Relaxed structures: MoN

Biaxial strain was applied to MoN in the (0001) plane. Positive strain is tensile. The atoms and the rest of the lattice relaxed, so that the only stress is the imposed one.

MoN (P63mc), -0.75% biaxial strain in the (0001) plane, relaxed in PBE (Quantum ESPRESSO):
{"group": "P6_3mc", "cell": {"a": 5.703, "c": 5.678}, "sites": [["Mo", "2a", 0, 0, 0.4846], ["Mo", "6c", 0.0219, 0.511, 0.9927], ["N", "2b", "1/3", "2/3", 0.7217], ["N", "6c", 0.1665, 0.3331, 0.2475]]}

MoN (P63mc), +0.75% biaxial strain in the (0001) plane, relaxed in PBE (Quantum ESPRESSO):
{"group": "P6_3mc", "cell": {"a": 5.79, "c": 5.63}, "sites": [["Mo", "2a", 0, 0, 0.4848], ["Mo", "6c", 0.0258, 0.5129, 0.9927], ["N", "2b", "1/3", "2/3", 0.7202], ["N", "6c", 0.1663, 0.3326, 0.248]]}

MoN (P63mc), +1.5% biaxial strain in the (0001) plane, relaxed in PBE (Quantum ESPRESSO):
{"group": "P6_3mc", "cell": {"a": 5.833, "c": 5.605}, "sites": [["Mo", "2a", 0, 0, 0.4848], ["Mo", "6c", 0.0277, 0.5139, 0.9928], ["N", "2b", "1/3", "2/3", 0.7195], ["N", "6c", 0.1662, 0.3323, 0.2481]]}

MoN (P63mc), +1.5% biaxial strain in the (0001) plane, other dimensions held, relaxed in PBE (Quantum ESPRESSO):
{"group": "P6_3mc", "cell": {"a": 5.833, "c": 5.654}, "sites": [["Mo", "2a", 0, 0, 0.4835], ["Mo", "6c", 0.0274, 0.5137, 0.9932], ["N", "2b", "1/3", "2/3", 0.7206], ["N", "6c", 0.1662, 0.3324, 0.2478]]}
